Relaxed structures: MgZn2SSe2

In MgZn2SSe2, every Zn atom was replaced by Mn or Cd. Each began in the structure of MgZn2SSe2, and the atoms and the lattice relaxed within its symmetry.

MgZn2SSe2 (Imm2), relaxed in HSE06 (our DFT code):
{"group": "Imm2", "cell": {"a": 4.013, "b": 4.031, "c": 17.09}, "sites": [["Mg", "2a", 0, 0, 0.6728], ["S", "2b", 0, 0.5, 0.7547], ["Se", "2b", 0, 0.5, 0.0807], ["Se", "2b", 0, 0.5, 0.4136], ["Zn", "2a", 0, 0, 0.3306], ["Zn", "2a", 0, 0, 0.9975]]}

MgZn2SSe2 (Imm2), relaxed in PBEsol (our DFT code):
{"group": "Imm2", "cell": {"a": 3.97, "b": 3.995, "c": 16.968}, "sites": [["Mg", "2a", 0, 0, 0.673], ["S", "2b", 0, 0.5, 0.7562], ["Se", "2b", 0, 0.5, 0.0793], ["Se", "2b", 0, 0.5, 0.4135], ["Zn", "2a", 0, 0, 0.331], ["Zn", "2a", 0, 0, 0.9969]]}

MgZn2SSe2 (Imm2), relaxed in B3PW91 (VASP):
{"group": "Imm2", "cell": {"a": 4.013, "b": 4.031, "c": 17.115}, "sites": [["Mg", "2a", 0, 0, 0.6728], ["S", "2b", 0, 0.5, 0.7546], ["Se", "2b", 0, 0.5, 0.0808], ["Se", "2b", 0, 0.5, 0.4136], ["Zn", "2a", 0, 0, 0.3306], ["Zn", "2a", 0, 0, 0.9976]]}

MgMn2SSe2 (Imm2), spin-polarized, not the ground state, relaxed in PBEsol (our DFT code):
{"group": "Imm2", "cell": {"a": 4.083, "b": 4.094, "c": 17.169}, "sites": [["Mg", "2b", 0, 0.5, 0.3266], ["Mn", "2b", 0, 0.5, 0.0009], ["Mn", "2b", 0, 0.5, 0.6732], ["S", "2a", 0, 0, 0.7465], ["Se", "2a", 0, 0, 0.0866], ["Se", "2a", 0, 0, 0.4161]]}

MgMn2SSe2 (Imm2), spin-polarized, not the ground state, relaxed in r2SCAN (our DFT code):
{"group": "Imm2", "cell": {"a": 4.122, "b": 4.132, "c": 17.41}, "sites": [["Mg", "2a", 0, 0, 0.3271], ["Mn", "2a", 0, 0, 0.0001], ["Mn", "2a", 0, 0, 0.6733], ["S", "2b", 0, 0.5, 0.7489], ["Se", "2b", 0, 0.5, 0.0865], ["Se", "2b", 0, 0.5, 0.4142]]}

MgCd2SSe2 (Imm2), relaxed in HSE06 (our DFT code):
{"group": "Imm2", "cell": {"a": 4.237, "b": 4.25, "c": 17.87}, "sites": [["Cd", "2a", 0, 0, 0.6746], ["Cd", "2a", 0, 0, 0.9976], ["Mg", "2a", 0, 0, 0.3275], ["S", "2b", 0, 0.5, 0.7554], ["Se", "2b", 0, 0.5, 0.0861], ["Se", "2b", 0, 0.5, 0.4088]]}

MgCd2SSe2 (Imm2), relaxed in PBEsol (our DFT code):
{"group": "Imm2", "cell": {"a": 4.213, "b": 4.219, "c": 17.69}, "sites": [["Cd", "2a", 0, 0, 0.6744], ["Cd", "2a", 0, 0, 0.998], ["Mg", "2a", 0, 0, 0.3272], ["S", "2b", 0, 0.5, 0.7545], ["Se", "2b", 0, 0.5, 0.0862], ["Se", "2b", 0, 0.5, 0.4097]]}

MgCd2SSe2 (Imm2), relaxed in r2SCAN (our DFT code):
{"group": "Imm2", "cell": {"a": 4.231, "b": 4.245, "c": 17.843}, "sites": [["Cd", "2a", 0, 0, 0.6747], ["Cd", "2a", 0, 0, 0.9976], ["Mg", "2a", 0, 0, 0.3275], ["S", "2b", 0, 0.5, 0.7554], ["Se", "2b", 0, 0.5, 0.0861], ["Se", "2b", 0, 0.5, 0.4087]]}

MgCd2SSe2 (Imm2), relaxed in B3PW91 (VASP):
{"group": "Imm2", "cell": {"a": 4.243, "b": 4.255, "c": 17.933}, "sites": [["Cd", "2b", 0, 0.5, 0.6747], ["Cd", "2b", 0, 0.5, 0.9974], ["Mg", "2b", 0, 0.5, 0.3276], ["S", "2a", 0, 0, 0.7557], ["Se", "2a", 0, 0, 0.0861], ["Se", "2a", 0, 0, 0.4085]]}

MgMn2SSe2 (Imm2), held on the lattice of MgZn2SSe2, spin-polarized, relaxed in HSE06 (our DFT code):
{"group": "Imm2", "cell": {"a": 4.013, "b": 4.031, "c": 17.09}, "sites": [["Mg", "2a", 0, 0, 0.6733], ["Mn", "2a", 0, 0, 0.0007], ["Mn", "2a", 0, 0, 0.3264], ["S", "2b", 0, 0.5, 0.7496], ["Se", "2b", 0, 0.5, 0.0867], ["Se", "2b", 0, 0.5, 0.4133]]}

MgMn2SSe2 (Imm2), held on the lattice of MgZn2SSe2, spin-polarized, relaxed in PBEsol (our DFT code):
{"group": "Imm2", "cell": {"a": 3.971, "b": 3.995, "c": 16.963}, "sites": [["Mg", "2a", 0, 0, 0.6738], ["Mn", "2a", 0, 0, 0.3271], ["Mn", "2a", 0, 0, 0.9995], ["S", "2b", 0, 0.5, 0.7531], ["Se", "2b", 0, 0.5, 0.0835], ["Se", "2b", 0, 0.5, 0.4131]]}

MgMn2SSe2 (Imm2), held on the lattice of MgZn2SSe2, spin-polarized, relaxed in r2SCAN (our DFT code):
{"group": "Imm2", "cell": {"a": 3.994, "b": 4.013, "c": 17.021}, "sites": [["Mg", "2b", 0, 0.5, 0.6733], ["Mn", "2b", 0, 0.5, 0.0005], ["Mn", "2b", 0, 0.5, 0.3266], ["S", "2a", 0, 0, 0.7505], ["Se", "2a", 0, 0, 0.0859], ["Se", "2a", 0, 0, 0.4132]]}
